Relaxed structures: Ti3CN2

One point defect at a time was put into Ti3CN2: C vacancy; Ti vacancy (next to 2 C and 4 N). The perfect cell has 24 atoms. Its lattice was held, and the atoms relaxed.

Ti3CN2 (P21/m), relaxed in LDA (VASP):
{"group": "P2_1/m", "cell": {"a": 5.156, "b": 2.973, "c": 7.281, "beta": 90.0}, "sites": [["C", "2e", 0.4163, 0.75, 0.8324], ["N", "2e", 0.0825, 0.75, 0.1691], ["N", "2e", 0.2487, 0.25, 0.5011], ["Ti", "2e", 0.0854, 0.75, 0.6673], ["Ti", "2e", 0.2503, 0.25, 0.9999], ["Ti", "2e", 0.417, 0.75, 0.3328]]}

A neutral C vacancy in Ti3CN2 (P21/m), 24-atom cell, relaxed in LDA (VASP):
23
Lattice="0 -5.9461 0 5.1561 -2.973 0.0002 0.0002 2.973 7.2807" pbc="T T T"
Ti 3.857 -6.689 0.018
N 4.732 -5.203 1.231
N 4.732 -2.23 1.231
C 2.143 -0.743 1.22
Ti 0.447 -0.743 2.396
Ti 3.037 -5.251 2.47
Ti 0.366 -3.716 2.457
Ti 3.037 -2.182 2.47
N 3.869 -6.689 3.628
N 1.29 -5.195 3.619
N 3.868 -3.716 3.636
N 1.29 -2.238 3.619
Ti 4.719 -5.191 4.853
Ti 2.16 -3.716 4.863
Ti 4.719 -2.242 4.853
Ti 2.15 -0.743 4.865
C 3.004 -2.223 6.073
N 0.43 -0.743 6.055
C 3.004 0.736 6.073
N 0.429 2.23 6.079
Ti 1.256 -2.275 7.236
Ti 3.933 -0.743 7.25
Ti 1.256 0.788 7.236

A neutral Ti vacancy (next to 2 C and 4 N) in Ti3CN2 (P21/m), 24-atom cell, relaxed in LDA (VASP):
23
Lattice="0 -5.9461 0 5.1561 -2.973 0.0002 0.0002 2.973 7.2807" pbc="T T T"
Ti 1.299 -5.203 0.036
Ti 3.847 -6.668 0.051
Ti 3.847 -3.737 0.051
N 4.798 -5.203 1.188
C 2.13 -3.694 1.203
N 4.725 -2.23 1.237
C 2.13 -0.765 1.203
Ti 0.435 -3.712 2.415
Ti 3.001 -2.23 2.41
Ti 0.435 -0.747 2.415
N 1.283 -2.23 3.617
N 3.906 -3.672 3.707
N 3.906 -0.788 3.707
N 1.212 0.743 3.678
Ti 4.691 -5.203 4.801
Ti 2.172 -3.74 4.797
Ti 2.172 -0.72 4.797
Ti 4.714 -2.23 4.891
C 3.021 -5.203 6.044
N 0.43 -3.707 6.048
N 0.43 -0.752 6.048
C 2.995 -2.23 6.068
Ti 1.29 0.743 7.254
